Nb2PtNi (I4/mmm)

The starting structure is a calculated one from the Alexandria database (agm002296242).

Method
Structure relaxed by r2SCAN in a DFT program. Relaxed separately: the hybrid HSE06.

Computing times, on virtual CPUs of a shared AMD EPYC server
Method | k-points | One run
r2SCAN | 13×13×13 | 50 s on 1 CPU
r2SCAN+rVV10 | 13×13×13 | 30 s on 1 CPU
HSE06 | 11×11×11 | 34 s on 8 CPUs
PBEsol+DMFT (w2dynamics) | 14×14×14 | not given
One run is the wall time to compute the 4-atom cell from scratch, at fixed geometry with those k-points, plus any analysis of its bands, orbitals and charges, which differs between methods. DMFT's k-points and times are for primitive cells, which can have fewer atoms, and one run covers its bands and all the iterations of its loop.

The properties listed below are for a state with no moment on Ni. The plasma energy is the unscreened one, from the bands' slopes on the Fermi surface, which was sampled on a fine grid of its own, and not on the k-mesh. It is not the plasmon's energy, which is shifted by transitions between bands. Among metals that have been measured, Drude fits to optical data mostly come within 10% of such values for simple and noble metals. They are up to about 40% lower for transition metals and their compounds, and lower still for strongly correlated ones. The mean over directions is a root mean square. Spin-orbit coupling can matter with Pt: in tests on metals with 5d elements, it lowered the plasma energy by 5% typically and 17% at most. The resistivity is only the part that phonons cause in a perfect, ordered crystal, by the Boltzmann equation with harmonic phonons and no thermal expansion. In tests, half of 74 compounds measured 1.1 to 2 times r2SCAN's value, or 1.2 to 2.1 times PBEsol's, in part from their defects. A quarter measured more, carbides often several times as much, and a few about a third less than was computed. Spin-orbit coupling is left out, and can matter with Pt: in tests with Ta, W, Re, Ir and Pt, leaving it out put the resistivity 4 to 36% low. The mean over directions is the inverse of the mean conductivity, and is near a polycrystal's value. HSE06 tends to make a metal's bands too wide and its moments too large, so a GGA is often nearer to measurement.

Structure
The crystal is tetragonal (I4/mmm). Its primitive cell in fractional coordinates:
a, b, c = 4.873, 4.873, 4.873 Å; α, β, γ = 133.07°, 133.07°, 68.54°
Ni 0 0 0
Nb 0.75 0.25 0.5
Nb 0.25 0.75 0.5
Pt 0.5 0.5 0

Properties
Formation energy (eV/atom): r2SCAN gives −0.430, HSE06 gives −0.431
Volume per atom (Å³): r2SCAN gives 15.16, HSE06 gives 15.01
Resistivity from phonons at 300 K (mean over directions), in μΩ cm: r2SCAN gives 13.0
Drude plasma energy (mean over directions), in eV: r2SCAN gives 6.40

It has no band gap in r2SCAN, and the states at the Fermi level are mainly Nb d and Ni d. It has none in HSE06 either. Dynamical mean-field theory (PBEsol+DMFT in w2dynamics; U = 3 eV and J = 0.48 eV on Nb d; U = 8.5 eV and J = 0.93 eV on Ni d) describes the paramagnet at 600 K. Such results depend on U and J. The paramagnet is a Fermi liquid. It has a mass enhancement of 1.2 and no large unscreened d moment.

Stability
At 0 K, r2SCAN finds no imaginary vibration in a supercell of 500 atoms.